Computed properties of HgB2C8N8 (P-3m1)

The starting structure is a calculated one from the Open Quantum Materials Database.

How was it computed?
The geometry is from HSE06+D3 (VASP, 520 eV cutoff) under symmetry constraints. Values from r2SCAN+D3(BJ) (our DFT code) follow a separate relaxation.

Computing times, on virtual CPUs of a shared AMD EPYC server
Method | k-points | One run
HSE06+D3 (VASP) | 2×2×3 | not given
r2SCAN+D3(BJ) (our DFT code) | 3×3×4 | 31 s on 1 CPU
r2SCAN+D3(BJ)+SOC (our DFT code) | 3×3×4 | 28 s on 2 CPUs
mTASK (VASP) | 3×3×4 | not given
HSE12+SOC (our DFT code) | 2×2×3 | 4.1 min on 2 CPUs
One run is the wall time to compute the 19-atom cell from scratch, at fixed geometry with those k-points, plus any analysis of its bands, orbitals and charges, which differs between methods. Semilocal runs correct the energies, forces and stresses of HSE06+D3 (VASP) and HSE12+SOC (our DFT code) for a coarse k-mesh, and a single run's time leaves them out.

Spin-orbit coupling is left out of the properties listed below, though the crystal holds Hg. The formation energy's elemental references include diamond-cubic C. HSE06+D3 (VASP): In tests on layered crystals, this functional mostly had a layer's own lattice within 1%, but put the layers 2 to 3% too far apart. The HSE06+D3 k-mesh is coarse, which can put its gap about 0.05 eV off.

What does the calculation predict?
Band gap (eV): HSE06+D3 gives 6.46, r2SCAN+D3(BJ) gives 5.08
Formation energy (eV/atom): r2SCAN+D3(BJ) gives 0.325
Volume per atom (Å³): HSE06+D3 gives 16.67, r2SCAN+D3(BJ) gives 16.44
Harmonic-mean electron mass (m_e): r2SCAN+D3(BJ) gives 1.340

In HSE06+D3 the gap is nearly direct; the valence edge is mainly N p and Hg d. The machine-learned potential MACE-MPA-0+D3(BJ) disagrees on the volume per atom, giving 18.83 Å³.

What has been measured?
The measured lattice constant a is 7.8175 Å (Berkei et al., 2002), while HSE06+D3 gives 7.830 Å. The measured lattice constant c is 6.0168 Å (Berkei et al., 2002), while HSE06+D3 gives 5.966 Å. The measured volume per atom is 16.76 Å³ (Berkei et al., 2002), while HSE06+D3 gives 16.67 Å³.

What is known of its stability?
At 0 K, rVV10 in our DFT code finds a vibration that is very soft or unstable. In r2SCAN+D3(BJ) it is unstable against its elements.

Where are the atoms?
The crystal is trigonal (P-3m1). Its primitive cell in POSCAR format:
HgB2C8N8
1.0
7.83 0 0
-3.915 6.781 0
0 0 5.9656
B C N Hg
2 8 8 1
Direct
0.6667 0.3333 0.3798
0.3333 0.6667 0.6202
0.6667 0.3333 0.6441
0.3333 0.6667 0.3559
0.4472 0.2236 0.2903
0.5528 0.7764 0.7097
0.7764 0.2236 0.2903
0.2236 0.7764 0.7097
0.7764 0.5528 0.2903
0.2236 0.4472 0.7097
0.6667 0.3333 0.8373
0.3333 0.6667 0.1627
0.2868 0.1434 0.2284
0.7133 0.8566 0.7716
0.8566 0.1434 0.2284
0.1434 0.8566 0.7716
0.8566 0.7133 0.2284
0.1434 0.2868 0.7716
0 0 0